Relaxed structures: NaInSe2

Biaxial strain was applied to NaInSe2 in the (0001) plane. Positive strain is tensile. The atoms and the rest of the lattice relaxed, so that the only stress is the imposed one.

NaInSe2 (R-3m), -1.2% biaxial strain in the (0001) plane, relaxed in PBEsol (Quantum ESPRESSO):
{"group": "R-3m", "cell": {"a": 3.921, "c": 21.042}, "sites": [["In", "3a", 0, 0, 0], ["Na", "3b", 0, 0, 0.5], ["Se", "6c", 0, 0, 0.2594]]}

NaInSe2 (R-3m), -2.4% biaxial strain in the (0001) plane, relaxed in PBEsol (Quantum ESPRESSO):
{"group": "R-3m", "cell": {"a": 3.874, "c": 21.224}, "sites": [["In", "3a", 0, 0, 0], ["Na", "3b", 0, 0, 0.5], ["Se", "6c", 0, 0, 0.2592]]}

NaInSe2 (R-3m), -3.6% biaxial strain in the (0001) plane, relaxed in PBEsol (Quantum ESPRESSO):
{"group": "R-3m", "cell": {"a": 3.826, "c": 21.403}, "sites": [["In", "3a", 0, 0, 0], ["Na", "3b", 0, 0, 0.5], ["Se", "6c", 0, 0, 0.2591]]}

NaInSe2 (R-3m), -3.6% biaxial strain in the (0001) plane, other dimensions held, relaxed in PBEsol (Quantum ESPRESSO):
{"group": "R-3m", "cell": {"a": 3.826, "c": 20.861}, "sites": [["In", "3a", 0, 0, 0], ["Na", "3b", 0, 0, 0.5], ["Se", "6c", 0, 0, 0.2579]]}
